Orthorhombic La6AgIn5 from first principles

The starting structure is a calculated one from the Alexandria database (agm006097414).

VASP relaxed the cell in r2SCAN, with PBE PAW potentials (Ag, In_d, La), a 450 eV cutoff, Gaussian smearing of 0.1 eV. That geometry also served for optPBE-vdW (VASP). A copy was also relaxed with PBEsol (VASP).

Computing times, on virtual CPUs of a shared Intel Xeon server
Method | k-points | One run
r2SCAN (VASP) | 6×6×4 | 6 min on 16 CPUs
PBEsol (VASP) | 6×6×4 | 5.8 min on 8 CPUs
optPBE-vdW (VASP) | 6×6×4 | 12 min on 4 CPUs
One run is the wall time to compute the 12-atom cell from scratch, at fixed geometry with those k-points, plus any analysis of its bands, orbitals and charges, which differs between methods.

optPBE-vdW is a nonlocal van der Waals functional whose exchange was fitted to molecular dimers. The density of states is a broadened average over interpolated bands, and can be 20% or more from the value at the Fermi level itself.

The crystal is orthorhombic (Cmmm). Its primitive cell in extended XYZ format, in Å:
12
Lattice="2.7852 -8.3619 0 2.7852 8.3619 0 0 0 7.9037" pbc="T T T"
Ag 2.785 0 0
In 2.785 0 3.952
In 2.785 -5.604 0
In 2.785 5.604 0
In 2.785 -5.56 3.952
In 2.785 5.56 3.952
La 0 0 1.939
La 0 0 5.965
La 2.785 -2.743 1.949
La 2.785 2.743 5.954
La 2.785 2.743 1.949
La 2.785 -2.743 5.954

Property | r2SCAN | PBEsol | optPBE-vdW
Formation energy (eV/atom) | −0.581 | −0.465 | n/a
Volume per atom (Å³) | 30.68 | 29.12 | n/a
Density of states within 0.4 eV of E_F (states/eV per atom) | 0.79 | 0.90 | 0.93

It has no band gap in r2SCAN. PBEsol in the program GPAW has no result, as it didn't converge within the allowed steps. The machine-learned potential PET-OMAD-S has no result, as it relaxes the parent to another structure.